Computed properties of MoWSe6 (P4cc)

This crystal was built from WO3 (P4/ncc) by replacing O by Se, then replacing 50% of the W by Mo in an ordered pattern.

The geometry is from PBE+D3(BJ) (our DFT code, 420 eV cutoff) under symmetry constraints. Single-point runs followed with the hybrid HSEsol (our DFT code), r2SCAN+rVV10 (VASP) and LDA (Quantum ESPRESSO).

Computing times, on virtual CPUs of a shared Intel Xeon (Granite Rapids) server
Method | k-points | One run
PBE+D3(BJ) (our DFT code) | 5×5×3 | 3 min on 2 CPUs
LDA (Quantum ESPRESSO) | 5×5×3 | not given
r2SCAN+rVV10 (VASP) | 5×5×3 | not given
HSEsol (our DFT code) | 3×3×1 | 6.9 min on 2 CPUs
One run is the wall time to compute the 16-atom cell from scratch, at fixed geometry with those k-points, plus any analysis of its bands, orbitals and charges, which differs between methods.

A machine-learned potential finds that this structure, once disturbed, distorts and gains at least 128 meV per atom. The HSEsol k-mesh misses a band edge, which was reached by a step of 0.11 eV along the PBE+D3(BJ) bands. Spin-orbit coupling is left out of the properties listed below, though the crystal holds W. A review of the runs doubts the band gap from HSEsol (our DFT code), as the step to a band edge, which was taken from another method's bands, may not hold here.

{"space_group": "P4cc (No. 103)", "abc_angstrom": [6.19, 6.19, 11.508], "angles": [90, 90, 90], "sites": [["Se", "8d", 0.3553, 0.1454, 0.2499], ["Se", "2a", 0, 0, 0.499], ["Se", "2b", 0.5, 0.5, 0.0018], ["Mo", "2a", 0, 0, 0.1934], ["W", "2b", 0.5, 0.5, 0.3061]]}

Mo has 5 Se at 2.24 to 2.46 Å; W has 5 Se at 2.25 to 2.46 Å.

Property | Method and value
Band gap (eV) | PBE+D3(BJ) gives 0.28, HSEsol gives 0.69, r2SCAN+rVV10 gives 0.42, LDA gives 0.20
Formation energy (eV/atom) | PBE+D3(BJ) gives −0.073
Volume per atom (Å³) | PBE+D3(BJ) gives 27.56

The machine-learned potential PET-OMAD-S+D3(BJ) has no result, as it relaxes the crystal to another structure.